Relaxed structures: Nb3Sn

One point defect at a time was put into Nb3Sn: Sn vacancy; N interstitial; C interstitial. The perfect cell has 32 atoms. Its lattice was held, and the atoms relaxed.

A neutral Sn vacancy in Nb3Sn (Pm-3n), 32-atom cell, relaxed in PBE (VASP):
{"group": "Im-3", "cell": {"a": 10.634}, "sites": [["Nb", "24g", 0, 0.1244, 0.2463], ["Nb", "24g", 0, 0.3732, 0.2505], ["Sn", "6b", 0, 0, 0.5], ["Sn", "8c", 0.25, 0.25, 0.25]]}

A neutral N interstitial in Nb3Sn (Pm-3n), 32-atom cell, relaxed in PBE (VASP):
33
Lattice="5.3172 5.3172 5.3172 -5.3172 5.3172 -5.3172 -5.3172 -5.3172 5.3172" pbc="T T T"
Sn -2.659 2.731 -2.645
Nb -3.981 5.347 -2.645
Nb -5.317 2.71 -1.361
Sn -5.317 -0.005 0.014
Nb -7.97 1.363 0.006
Nb -2.665 1.363 0.006
Nb -2.652 4.022 0.008
Sn 0 5.311 0.014
Nb -2.652 6.681 0.019
Sn 0 0.069 0.081
Nb -5.317 2.622 1.257
Nb 0 2.695 1.336
Nb 0 8.026 1.389
Sn -2.658 -2.586 2.672
Nb -1.336 0.03 2.672
Nb -6.632 0.051 2.673
Nb -4.002 0.051 2.673
Sn -2.591 2.657 2.672
Sn 2.591 2.657 2.672
N -5.317 4.021 2.675
Nb -1.284 5.334 2.673
Nb 1.284 5.334 2.673
Nb -3.901 5.422 2.67
Nb -5.317 -2.641 3.987
Nb 0 2.697 4.008
Nb -5.317 2.619 4.088
Nb -2.665 -1.296 5.325
Sn 0 0.07 5.263
Nb -2.665 1.364 5.336
Nb -2.651 4.021 5.338
Nb 2.651 4.021 5.338
Nb 0 2.675 6.675
Nb -1.416 0.105 7.987

A neutral C interstitial in Nb3Sn (Pm-3n), 32-atom cell, relaxed in PBE (VASP):
33
Lattice="5.3172 5.3172 5.3172 -5.3172 5.3172 -5.3172 -5.3172 -5.3172 5.3172" pbc="T T T"
Sn -5.316 5.236 -5.231
Sn -2.659 2.628 -2.589
Nb -3.995 5.236 -2.62
Sn -2.66 7.846 -2.591
Nb -5.321 2.578 -1.287
Nb -2.659 1.239 0.022
Nb -2.658 3.901 0.043
Sn -5.268 5.238 0.013
Sn -0.05 5.237 0.011
Nb -2.658 6.573 0.042
Sn -5.318 -0.081 0.082
Nb -7.976 1.206 0.063
Nb -5.303 2.564 1.37
Nb -0.013 2.566 1.369
Nb -0.01 7.905 1.37
Nb -6.64 -0.081 2.696
Nb -3.978 -0.08 2.717
Nb -1.34 -0.081 2.718
Sn -2.658 2.579 2.657
Nb -3.945 5.237 2.676
Nb -1.371 5.236 2.675
Sn -2.658 7.894 2.653
Nb 1.221 5.242 2.777
Nb -5.315 -2.742 4.028
Nb -5.317 2.582 4.026
Nb -0.004 2.582 4.028
Nb -2.659 -1.521 5.273
Nb -2.664 1.357 5.279
Nb 2.659 3.918 5.339
Nb -2.658 3.949 5.382
C -2.653 -0.086 6.687
Nb 0.012 2.591 6.687
Nb -1.218 -0.08 8.101
